Relaxed structures: MoSe2

In MoSe2, every Se atom was replaced by S or Te. Each began in the structure of MoSe2, and the atoms and the lattice relaxed within its symmetry.

MoSe2 (P-3m1), unstable to distortion according to a learned potential, relaxed in rev-vdW-DF2 (Quantum ESPRESSO):
{"group": "P-3m1", "cell": {"a": 3.284, "c": 6.553}, "sites": [["Mo", "1a", 0, 0, 0], ["Se", "2d", "1/3", "2/3", 0.2615]]}

MoS2 (P-3m1), unstable to distortion according to a learned potential, relaxed in rev-vdW-DF2 (Quantum ESPRESSO):
{"group": "P-3m1", "cell": {"a": 3.19, "c": 6.0}, "sites": [["Mo", "1a", 0, 0, 0], ["S", "2d", "1/3", "2/3", 0.2633]]}

MoTe2 (P-3m1), unstable to distortion according to a learned potential, relaxed in rev-vdW-DF2 (Quantum ESPRESSO):
{"group": "P-3m1", "cell": {"a": 3.53, "c": 7.145}, "sites": [["Mo", "1a", 0, 0, 0], ["Te", "2d", "1/3", "2/3", 0.2589]]}

MoS2 (P-3m1), held on the lattice of MoSe2, relaxed in rev-vdW-DF2 (Quantum ESPRESSO):
{"group": "P-3m1", "cell": {"a": 3.282, "c": 6.587}, "sites": [["Mo", "1a", 0, 0, 0], ["S", "2d", "1/3", "2/3", 0.2342]]}
